Relaxed structures: Cs2CuF6

Biaxial strain was applied to Cs2CuF6 in the (001) plane. Positive strain is tensile. The atoms and the rest of the lattice relaxed, so that the only stress is the imposed one.

Cs2CuF6 (Fm-3m), spin-polarized, relaxed in PW91 (SIESTA):
{"group": "Fm-3m", "cell": {"a": 8.982}, "sites": [["Cs", "8c", 0.25, 0.25, 0.25], ["Cu", "4a", 0, 0, 0], ["F", "24e", 0, 0, 0.2084]]}

Cs2CuF6 (Fm-3m), -1.5% biaxial strain in the (001) plane, spin-polarized, relaxed in PBEsol (VASP) (doubtful):
{"group": "I4/mmm", "cell": {"a": 6.164, "c": 9.061}, "sites": [["Cs", "4d", 0, 0.5, 0.25], ["Cu", "2a", 0, 0, 0], ["F", "4e", 0, 0, 0.2075], ["F", "8h", 0.2087, 0.2087, 0]]}

Cs2CuF6 (Fm-3m), -1.5% biaxial strain in the (001) plane, spin-polarized, relaxed in PW91 (SIESTA):
{"group": "I4/mmm", "cell": {"a": 6.256, "c": 9.187}, "sites": [["Cs", "4d", 0, 0.5, 0.25], ["Cu", "2a", 0, 0, 0], ["F", "4e", 0, 0, 0.2079], ["F", "8h", 0.2095, 0.2095, 0]]}

Cs2CuF6 (Fm-3m), -3% biaxial strain in the (001) plane, spin-polarized, relaxed in PBEsol (VASP) (doubtful):
{"group": "I4/mmm", "cell": {"a": 6.071, "c": 9.261}, "sites": [["Cs", "4d", 0, 0.5, 0.25], ["Cu", "2a", 0, 0, 0], ["F", "4e", 0, 0, 0.2055], ["F", "8h", 0.2107, 0.2107, 0]]}

Cs2CuF6 (Fm-3m), -3% biaxial strain in the (001) plane, spin-polarized, relaxed in PW91 (SIESTA):
{"group": "I4/mmm", "cell": {"a": 6.16, "c": 9.384}, "sites": [["Cs", "4d", 0, 0.5, 0.25], ["Cu", "2a", 0, 0, 0], ["F", "4e", 0, 0, 0.2064], ["F", "8h", 0.2113, 0.2113, 0]]}

Cs2CuF6 (Fm-3m), -4.5% biaxial strain in the (001) plane, spin-polarized, relaxed in PBEsol (VASP) (doubtful):
{"group": "I4/mmm", "cell": {"a": 5.977, "c": 9.441}, "sites": [["Cs", "4d", 0, 0.5, 0.25], ["Cu", "2a", 0, 0, 0], ["F", "4e", 0, 0, 0.2029], ["F", "8h", 0.2133, 0.2133, 0]]}

Cs2CuF6 (Fm-3m), -4.5% biaxial strain in the (001) plane, spin-polarized, relaxed in PW91 (SIESTA):
{"group": "I4/mmm", "cell": {"a": 6.065, "c": 9.575}, "sites": [["Cs", "4d", 0, 0.5, 0.25], ["Cu", "2a", 0, 0, 0], ["F", "4e", 0, 0, 0.2041], ["F", "8h", 0.2137, 0.2137, 0]]}

Cs2CuF6 (Fm-3m), -4.5% biaxial strain in the (001) plane, other dimensions held, spin-polarized, relaxed in PBEsol (VASP) (doubtful):
{"group": "I4/mmm", "cell": {"a": 5.977, "c": 8.851}, "sites": [["Cs", "4d", 0, 0.5, 0.25], ["Cu", "2a", 0, 0, 0], ["F", "4e", 0, 0, 0.2111], ["F", "8h", 0.2153, 0.2153, 0]]}

Cs2CuF6 (Fm-3m), -4.5% biaxial strain in the (001) plane, other dimensions held, spin-polarized, relaxed in PW91 (SIESTA):
{"group": "I4/mmm", "cell": {"a": 6.065, "c": 8.982}, "sites": [["Cs", "4d", 0, 0.5, 0.25], ["Cu", "2a", 0, 0, 0], ["F", "4e", 0, 0, 0.2118], ["F", "8h", 0.2159, 0.2159, 0]]}
